Relaxed structures: MgNi2Cu3

In MgNi2Cu3, every Mg atom was replaced by Al, Zn or Ag. Each began in the structure of MgNi2Cu3, and the atoms and the lattice relaxed within its symmetry.

MgNi2Cu3 (P6/mmm), relaxed in AM05 (VASP):
{"group": "P6/mmm", "cell": {"a": 4.728, "c": 4.004}, "sites": [["Cu", "3g", 0, 0.5, 0.5], ["Mg", "1a", 0, 0, 0], ["Ni", "2c", "1/3", "2/3", 0]]}

MgNi2Cu3 (P6/mmm), relaxed in vdW-DF3-opt2 (Quantum ESPRESSO):
{"group": "P6/mmm", "cell": {"a": 4.738, "c": 4.028}, "sites": [["Cu", "3g", 0, 0.5, 0.5], ["Mg", "1a", 0, 0, 0], ["Ni", "2c", "1/3", "2/3", 0]]}

MgNi2Cu3 (P6/mmm), relaxed in r2SCAN+rVV10 (our DFT code):
{"group": "P6/mmm", "cell": {"a": 4.718, "c": 4.002}, "sites": [["Cu", "3g", 0, 0.5, 0.5], ["Mg", "1a", 0, 0, 0], ["Ni", "2c", "1/3", "2/3", 0]]}

MgNi2Cu3 (P6/mmm), relaxed in HSE06 (our DFT code):
{"group": "P6/mmm", "cell": {"a": 4.776, "c": 4.056}, "sites": [["Cu", "3g", 0, 0.5, 0.5], ["Mg", "1a", 0, 0, 0], ["Ni", "2c", "1/3", "2/3", 0]]}

MgNi2Cu3 (P6/mmm), relaxed in HSE12s (our DFT code):
{"group": "P6/mmm", "cell": {"a": 4.777, "c": 4.067}, "sites": [["Cu", "3g", 0, 0.5, 0.5], ["Mg", "1a", 0, 0, 0], ["Ni", "2c", "1/3", "2/3", 0]]}

AlNi2Cu3 (P6/mmm), unstable to distortion according to a learned potential, relaxed in PBEsol (our DFT code):
{"group": "P6/mmm", "cell": {"a": 4.589, "c": 4.078}, "sites": [["Al", "1a", 0, 0, 0], ["Cu", "3g", 0, 0.5, 0.5], ["Ni", "2c", "1/3", "2/3", 0]]}

AlNi2Cu3 (P6/mmm), unstable to distortion according to a learned potential, relaxed in AM05 (VASP):
{"group": "P6/mmm", "cell": {"a": 4.591, "c": 4.075}, "sites": [["Al", "1a", 0, 0, 0], ["Cu", "3g", 0, 0.5, 0.5], ["Ni", "2c", "1/3", "2/3", 0]]}

AlNi2Cu3 (P6/mmm), unstable to distortion according to a learned potential, relaxed in r2SCAN+rVV10 (our DFT code):
{"group": "P6/mmm", "cell": {"a": 4.581, "c": 4.081}, "sites": [["Al", "1a", 0, 0, 0], ["Cu", "3g", 0, 0.5, 0.5], ["Ni", "2c", "1/3", "2/3", 0]]}

AlNi2Cu3 (P6/mmm), unstable to distortion according to a learned potential, relaxed in HSE06 (our DFT code):
{"group": "P6/mmm", "cell": {"a": 4.625, "c": 4.134}, "sites": [["Al", "1a", 0, 0, 0], ["Cu", "3g", 0, 0.5, 0.5], ["Ni", "2c", "1/3", "2/3", 0]]}

AlNi2Cu3 (P6/mmm), unstable to distortion according to a learned potential, relaxed in HSE12s (our DFT code):
{"group": "P6/mmm", "cell": {"a": 4.62, "c": 4.146}, "sites": [["Al", "1a", 0, 0, 0], ["Cu", "3g", 0, 0.5, 0.5], ["Ni", "2c", "1/3", "2/3", 0]]}

ZnNi2Cu3 (P6/mmm), unstable to distortion according to a learned potential, relaxed in PBEsol (our DFT code):
{"group": "P6/mmm", "cell": {"a": 4.603, "c": 4.062}, "sites": [["Cu", "3g", 0, 0.5, 0.5], ["Ni", "2c", "1/3", "2/3", 0], ["Zn", "1a", 0, 0, 0]]}

ZnNi2Cu3 (P6/mmm), unstable to distortion according to a learned potential, relaxed in AM05 (VASP):
{"group": "P6/mmm", "cell": {"a": 4.607, "c": 4.06}, "sites": [["Cu", "3g", 0, 0.5, 0.5], ["Ni", "2c", "1/3", "2/3", 0], ["Zn", "1a", 0, 0, 0]]}

ZnNi2Cu3 (P6/mmm), unstable to distortion according to a learned potential, relaxed in r2SCAN+rVV10 (our DFT code):
{"group": "P6/mmm", "cell": {"a": 4.597, "c": 4.061}, "sites": [["Cu", "3g", 0, 0.5, 0.5], ["Ni", "2c", "1/3", "2/3", 0], ["Zn", "1a", 0, 0, 0]]}

ZnNi2Cu3 (P6/mmm), unstable to distortion according to a learned potential, relaxed in HSE06 (our DFT code):
{"group": "P6/mmm", "cell": {"a": 4.673, "c": 4.1}, "sites": [["Cu", "3g", 0, 0.5, 0.5], ["Ni", "2c", "1/3", "2/3", 0], ["Zn", "1a", 0, 0, 0]]}

ZnNi2Cu3 (P6/mmm), unstable to distortion according to a learned potential, relaxed in HSE12s (our DFT code):
{"group": "P6/mmm", "cell": {"a": 4.679, "c": 4.102}, "sites": [["Cu", "3g", 0, 0.5, 0.5], ["Ni", "2c", "1/3", "2/3", 0], ["Zn", "1a", 0, 0, 0]]}

AgNi2Cu3 (P6/mmm), unstable to distortion according to a learned potential, relaxed in PBEsol (our DFT code):
{"group": "P6/mmm", "cell": {"a": 4.669, "c": 4.036}, "sites": [["Ag", "1a", 0, 0, 0], ["Cu", "3g", 0, 0.5, 0.5], ["Ni", "2c", "1/3", "2/3", 0]]}

AgNi2Cu3 (P6/mmm), unstable to distortion according to a learned potential, relaxed in AM05 (VASP):
{"group": "P6/mmm", "cell": {"a": 4.67, "c": 4.037}, "sites": [["Ag", "1a", 0, 0, 0], ["Cu", "3g", 0, 0.5, 0.5], ["Ni", "2c", "1/3", "2/3", 0]]}

AgNi2Cu3 (P6/mmm), unstable to distortion according to a learned potential, relaxed in vdW-DF3-opt2 (Quantum ESPRESSO):
{"group": "P6/mmm", "cell": {"a": 4.699, "c": 4.057}, "sites": [["Ag", "1a", 0, 0, 0], ["Cu", "3g", 0, 0.5, 0.5], ["Ni", "2c", "1/3", "2/3", 0]]}

AgNi2Cu3 (P6/mmm), unstable to distortion according to a learned potential, relaxed in r2SCAN+rVV10 (our DFT code):
{"group": "P6/mmm", "cell": {"a": 4.674, "c": 4.031}, "sites": [["Ag", "1a", 0, 0, 0], ["Cu", "3g", 0, 0.5, 0.5], ["Ni", "2c", "1/3", "2/3", 0]]}

AgNi2Cu3 (P6/mmm), unstable to distortion according to a learned potential, relaxed in HSE06 (our DFT code):
{"group": "P6/mmm", "cell": {"a": 4.754, "c": 4.069}, "sites": [["Ag", "1a", 0, 0, 0], ["Cu", "3g", 0, 0.5, 0.5], ["Ni", "2c", "1/3", "2/3", 0]]}

AgNi2Cu3 (P6/mmm), unstable to distortion according to a learned potential, relaxed in HSE12s (our DFT code):
{"group": "P6/mmm", "cell": {"a": 4.764, "c": 4.072}, "sites": [["Ag", "1a", 0, 0, 0], ["Cu", "3g", 0, 0.5, 0.5], ["Ni", "2c", "1/3", "2/3", 0]]}

ZnNi2Cu3 (P6/mmm), held on the lattice of MgNi2Cu3, spin-polarized, relaxed in r2SCAN (our DFT code):
{"group": "P6/mmm", "cell": {"a": 4.736, "c": 4.014}, "sites": [["Cu", "3g", 0, 0.5, 0.5], ["Ni", "2c", "1/3", "2/3", 0], ["Zn", "1a", 0, 0, 0]]}

ZnNi2Cu3 (P6/mmm), held on the lattice of MgNi2Cu3, spin-polarized, relaxed in PBEsol (our DFT code):
{"group": "P6/mmm", "cell": {"a": 4.724, "c": 4.003}, "sites": [["Cu", "3g", 0, 0.5, 0.5], ["Ni", "2c", "1/3", "2/3", 0], ["Zn", "1a", 0, 0, 0]]}

ZnNi2Cu3 (P6/mmm), held on the lattice of MgNi2Cu3, spin-polarized, relaxed in AM05 (VASP):
{"group": "P6/mmm", "cell": {"a": 4.728, "c": 4.004}, "sites": [["Cu", "3g", 0, 0.5, 0.5], ["Ni", "2c", "1/3", "2/3", 0], ["Zn", "1a", 0, 0, 0]]}

ZnNi2Cu3 (P6/mmm), held on the lattice of MgNi2Cu3, spin-polarized, relaxed in r2SCAN+rVV10 (our DFT code):
{"group": "P6/mmm", "cell": {"a": 4.718, "c": 4.001}, "sites": [["Cu", "3g", 0, 0.5, 0.5], ["Ni", "2c", "1/3", "2/3", 0], ["Zn", "1a", 0, 0, 0]]}

ZnNi2Cu3 (P6/mmm), held on the lattice of MgNi2Cu3, spin-polarized, relaxed in HSE12s (our DFT code) (doubtful):
{"group": "P6/mmm", "cell": {"a": 4.777, "c": 4.067}, "sites": [["Cu", "3g", 0, 0.5, 0.5], ["Ni", "2c", "1/3", "2/3", 0], ["Zn", "1a", 0, 0, 0]]}
